Crystal record: BaFe9Sn4 (I4/mcm)

The starting structure is that of BaCu9Ge4 (I4/mcm), with Cu replaced by Fe, and Ge replaced by Sn.

VASP relaxed the atoms and the lattice in PBE, with PBE PAW potentials (Fe_pv, Sn_d, Ba_sv_GW), a 520 eV cutoff, Gaussian smearing of 0.1 eV and 4×4×4 k-points along the computed cell's own vectors. The spins are collinear and spin–orbit coupling is left out, so no moment has an orbital part. An atom's moment is the part within a sphere round it, so the atoms' moments needn't add up to the cell's. In a test, such moments on V to Ni lay typically 0.2 to 0.4 μB from measured ordered moments.

Computing times, on virtual CPUs of a shared Intel Xeon server
Method | k-points | Work | Runs | Total CPU time
PBE (VASP) | 4×4×4 | 1 cell of 28 atoms, relaxed | 3 | 4.1 h
A total includes any relaxation, mostly from another method's geometry, and further runs for band edges, spin states, other properties or references, whose cells and meshes can differ.

The PBE formation energy is against the pure elements, each relaxed by the same method, and has no fitted corrections. In a test on known compounds, such values lay typically 0.05 eV per atom from measured enthalpies, and over 0.18 in one case of ten. It doesn't show whether the crystal is stable against other compounds.

The crystal is tetragonal, I4/mcm (No. 140), with a = 8.695 Å, c = 12.426 Å. These and the sites are of the conventional cell, and the computed one has 28 atoms.

Element | Site | Position | Spin moment in PBE (μB)
Fe | 16l | 0.1008, 0.3992, 0.1688 | 2.20
Fe | 16k | 0.0554, 0.2074, 0 | 2.49
Fe | 4d | 0, 1/2, 0 | 2.35
Sn | 16l | 0.3114, 0.1886, 0.1299 | −0.12
Ba | 4a | 0, 0, 1/4 | −0.04

Net spin moment of the 28-atom cell: PBE gives 40.27 μB
Formation energy: PBE gives 0.019 eV/atom
Volume: PBE gives 16.77 Å³ per atom

In PBE the state given has parallel spins, and no gap or one of under 0.1 eV. Its spins started with sizes of 3 μB on Fe. The crystal was relaxed from a start with parallel spins. No other order was tried, so the true one is left open. The relaxation kept the symmetry of the atoms and their starting spins. Any distortions of under 0.02 Å were then averaged out.